Orthorhombic Zr2TiSnN4Cl4 from first principles

Zr2TiSnN4Cl4 was built from ZrTiN2Cl2 (Pmm2; itself made from TiNCl by substitution) by replacing 50% of the Ti by Sn in an ordered pattern.

The DFT code relaxed the cell in PBE+D3(BJ), with the DFT code's soft PAW datasets, plane waves to 420 eV, Gaussian smearing of 0.02 eV. That geometry also served for the hybrid HSE06. A copy was also relaxed with the machine-learned potential PET-MAD-S 1.6+D3(BJ).

Computing times, on virtual CPUs of a shared Intel Xeon (Granite Rapids) server
Method | k-points | One run
PBE+D3(BJ) | 5×5×5 | 2.6 min on 1 CPU
r2SCAN+rVV10 | 5×5×5 | 69 s on 1 CPU
HSE06 | 3×3×3 | 5.5 min on 1 CPU
PET-MAD-S 1.6+D3(BJ) | n/a | under 1 s on 1 CPU
One run is the wall time to compute the 12-atom cell from scratch, at fixed geometry with those k-points, plus any analysis of its bands, orbitals and charges, which differs between methods.

A static permittivity above about 25 can be sensitive to the pseudopotential for Ti. Programs then differ by 10 to 40%, and two that agree can share an error.

Band gap (eV): PBE+D3(BJ) gives 1.32, HSE06 gives 2.36
Formation energy (eV/atom): PBE+D3(BJ) gives −1.359, PET-MAD-S 1.6+D3(BJ) gives −1.600
Volume per atom (Å³): PBE+D3(BJ) gives 18.98, PET-MAD-S 1.6+D3(BJ) gives 19.24
Mean static permittivity: PBE+D3(BJ) gives 28.7

In PBE+D3(BJ) the gap is nearly direct in this ordered cell; the valence edge is mainly N p.

At 0 K, PBE+D3(BJ) finds no imaginary vibration at the zone centre.

data_Zr2TiSnN4Cl4
_symmetry_space_group_name_H-M 'Fmm2'
_symmetry_Int_Tables_number 42
_cell_length_a 6.983
_cell_length_b 8.097
_cell_length_c 16.113
_cell_angle_alpha 90
_cell_angle_beta 90
_cell_angle_gamma 90
loop_
_atom_site_label
_atom_site_fract_x
_atom_site_fract_y
_atom_site_fract_z
N1 0.2721 0 0.2718
N2 0 0.2469 0.2247
Cl1 0 0.2446 0.4245
Cl2 0.2616 0 0.0796
Sn1 0 0 0.1845
Ti1 0 0 0.7041
Zr1 0.25 0.25 0.3052